Relaxed structures: Au8Sn

In Au8Sn, one Sn atom in 8 was replaced by Al or Bi. All runs used one cell of 72 atoms, in which the atoms and the lattice relaxed.

Al substituting for Sn in Au8Sn (I4/mmm), 1 in 8, relaxed in r2SCAN:
{"group": "I4/mmm", "cell": {"a": 12.656, "c": 16.203}, "sites": [["Al", "2a", 0, 0, 0], ["Au", "8h", 0.1672, 0.1672, 0], ["Au", "8h", 0.1681, 0.1681, 0.5], ["Au", "8i", 0, 0.3349, 0], ["Au", "8j", 0, 0.3316, 0.5], ["Au", "16m", 0.1665, 0.1665, 0.2484], ["Au", "16n", 0, 0.1619, 0.1185], ["Au", "16n", 0, 0.1685, 0.3747], ["Au", "16n", 0, 0.3288, 0.2479], ["Au", "32o", 0.1673, 0.3321, 0.1254], ["Sn", "2b", 0, 0, 0.5], ["Sn", "4e", 0, 0, 0.2502], ["Sn", "8g", 0, 0.5, 0.1268]]}

Al substituting for Sn in Au8Sn (I4/mmm), 1 in 8, relaxed in PBEsol:
{"group": "I4/mmm", "cell": {"a": 12.418, "c": 16.335}, "sites": [["Al", "2a", 0, 0, 0], ["Au", "8h", 0.1644, 0.1644, 0], ["Au", "8h", 0.1689, 0.1689, 0.5], ["Au", "8i", 0, 0.3332, 0], ["Au", "8j", 0, 0.3318, 0.5], ["Au", "16m", 0.1668, 0.1668, 0.2495], ["Au", "16n", 0, 0.1634, 0.1213], ["Au", "16n", 0, 0.1687, 0.3753], ["Au", "16n", 0, 0.33, 0.2488], ["Au", "32o", 0.1668, 0.3316, 0.1251], ["Sn", "2b", 0, 0, 0.5], ["Sn", "4e", 0, 0, 0.2508], ["Sn", "8g", 0, 0.5, 0.126]]}

Bi substituting for Sn in Au8Sn (I4/mmm), 1 in 8, relaxed in r2SCAN:
{"group": "I4/mmm", "cell": {"a": 12.637, "c": 16.417}, "sites": [["Au", "8h", 0.1656, 0.1656, 0.5], ["Au", "8h", 0.1702, 0.1702, 0], ["Au", "8i", 0, 0.3311, 0], ["Au", "8j", 0, 0.3305, 0.5], ["Au", "16m", 0.1684, 0.1684, 0.2496], ["Au", "16n", 0, 0.1666, 0.3734], ["Au", "16n", 0, 0.1736, 0.1273], ["Au", "16n", 0, 0.3336, 0.2508], ["Au", "32o", 0.1661, 0.3312, 0.3754], ["Bi", "2a", 0, 0, 0], ["Sn", "2b", 0, 0, 0.5], ["Sn", "4e", 0, 0, 0.2454], ["Sn", "8g", 0, 0.5, 0.1241]]}

Bi substituting for Sn in Au8Sn (I4/mmm), 1 in 8, relaxed in PBEsol:
{"group": "I4/mmm", "cell": {"a": 12.488, "c": 16.32}, "sites": [["Au", "8h", 0.1656, 0.1656, 0.5], ["Au", "8h", 0.17, 0.17, 0], ["Au", "8i", 0, 0.3311, 0], ["Au", "8j", 0, 0.3304, 0.5], ["Au", "16m", 0.1683, 0.1683, 0.2496], ["Au", "16n", 0, 0.167, 0.3735], ["Au", "16n", 0, 0.1731, 0.127], ["Au", "16n", 0, 0.3333, 0.2506], ["Au", "32o", 0.1661, 0.3313, 0.3753], ["Bi", "2a", 0, 0, 0], ["Sn", "2b", 0, 0, 0.5], ["Sn", "4e", 0, 0, 0.246], ["Sn", "8g", 0, 0.5, 0.1241]]}
